Relaxed structures: InGaAs2

One point defect at a time was put into InGaAs2: As vacancy (next to 3 Ga and 1 In); As-on-In antisite. The perfect cell has 28 atoms. Its lattice was held, and the atoms relaxed.

A neutral As vacancy (next to 3 Ga and 1 In) in InGaAs2 (R3m), 28-atom cell, relaxed in PBEsol (VASP):
{"group": "R3", "cell": {"a": 10.994, "c": 20.427}, "sites": [["As", "3a", 0, 0, 0.4916], ["As", "9b", 0.0427, 0.8104, 0.667], ["As", "9b", 0.0454, 0.8115, 0.1567], ["As", "9b", 0.137, 0.4304, 0.0021], ["As", "9b", 0.167, 0.4582, 0.501], ["Ga", "3a", 0, 0, 0.3725], ["Ga", "9b", 0.0516, 0.7953, 0.0374], ["Ga", "9b", 0.1447, 0.4355, 0.3793], ["In", "3a", 0, 0, 0.9277], ["In", "9b", 0.0543, 0.8107, 0.5363], ["In", "9b", 0.1335, 0.4211, 0.8713]]}
